CrNi2AuN (P4/mmm)

CrNi2AuN was built from CrMn2AuN (P4/mmm) by replacing Mn by Ni.

PBEsol: plane-wave DFT (VASP), gave the structure
PET-OMat-S: machine-learned potential, relaxed for itself
r2SCAN: meta-GGA DFT (VASP), relaxed for itself
MVS: meta-GGA DFT (VASP), at the PBEsol geometry

Computing times, on virtual CPUs of a shared Intel Xeon server
Method | k-points | One run
PBEsol (VASP) | 10×10×11 | not given
r2SCAN (VASP) | 10×10×11 | not given
MVS (VASP) | 10×10×11 | not given
PET-OMat-S | n/a | under 1 s on 1 CPU
PBEsol+DMFT (w2dynamics) | 14×14×14 | 13 min on 8 CPUs
One run is the wall time to compute the 5-atom cell from scratch, at fixed geometry with those k-points, plus any analysis of its bands, orbitals and charges, which differs between methods. DMFT's k-points and times are for primitive cells, which can have fewer atoms, and one run covers its bands and all the iterations of its loop.

MVS is the meta-GGA “made very simple”, a forerunner of SCAN. The density of states is a broadened average over interpolated bands, and can be 20% or more from the value at the Fermi level itself. Bulk CrNi2AuN was computed with parallel spins. At its relaxed geometry under PBEsol, the lower of two antiparallel starts ends about 20 meV per magnetic atom lower, so the moment, gap and stability given are not the ground state's.

{"space_group": "P4/mmm (No. 123)", "abc_angstrom": [3.857, 3.857, 3.773], "angles": [90, 90, 90], "sites": [["N", "1b", 0, 0, 0.5], ["Cr", "1a", 0, 0, 0], ["Ni", "2e", 0, 0.5, 0.5], ["Au", "1c", 0.5, 0.5, 0]]}

Property | Method and value
Formation energy (eV/atom) | PBEsol gives −0.176, PET-OMat-S gives −0.130
Spin moment per atom (μB) | PBEsol gives 0.51, r2SCAN gives 0.69, MVS gives 0.66
Volume per atom (Å³) | PBEsol gives 11.23, PET-OMat-S gives 11.65
Bulk modulus (GPa) | PBEsol gives 220, PET-OMat-S gives 170
Density of states at E_F (states/eV per atom) | PBEsol gives 0.67, r2SCAN gives 0.63, MVS gives 0.60
Shear modulus (GPa) | PBEsol gives 89, PET-OMat-S gives 74
Debye temperature from elasticity (K) | PBEsol gives 418, PET-OMat-S gives 384

It has no band gap in PBEsol, and the states at the Fermi level are mainly Ni d and Cr d. The hybrid HSE06 in the program VASP has no result, as it failed a test of convergence. Dynamical mean-field theory (PBEsol+DMFT in w2dynamics; U = 5.7 eV and J = 0.7 eV on Cr d; U = 8.9 eV and J = 0.93 eV on Ni d; a static U of 6 eV on N p) describes the paramagnet at 600 K. Such results depend on U and J, and some true Mott insulators stay metals. The paramagnet is a bad metal, in which d electrons of Cr scatter too strongly to form quasiparticles, so it has no mass enhancement. It has unscreened d moments of up to 2.8 μB.

At 0 K, PET-OMat-S finds no imaginary vibration in a supercell of 40 atoms.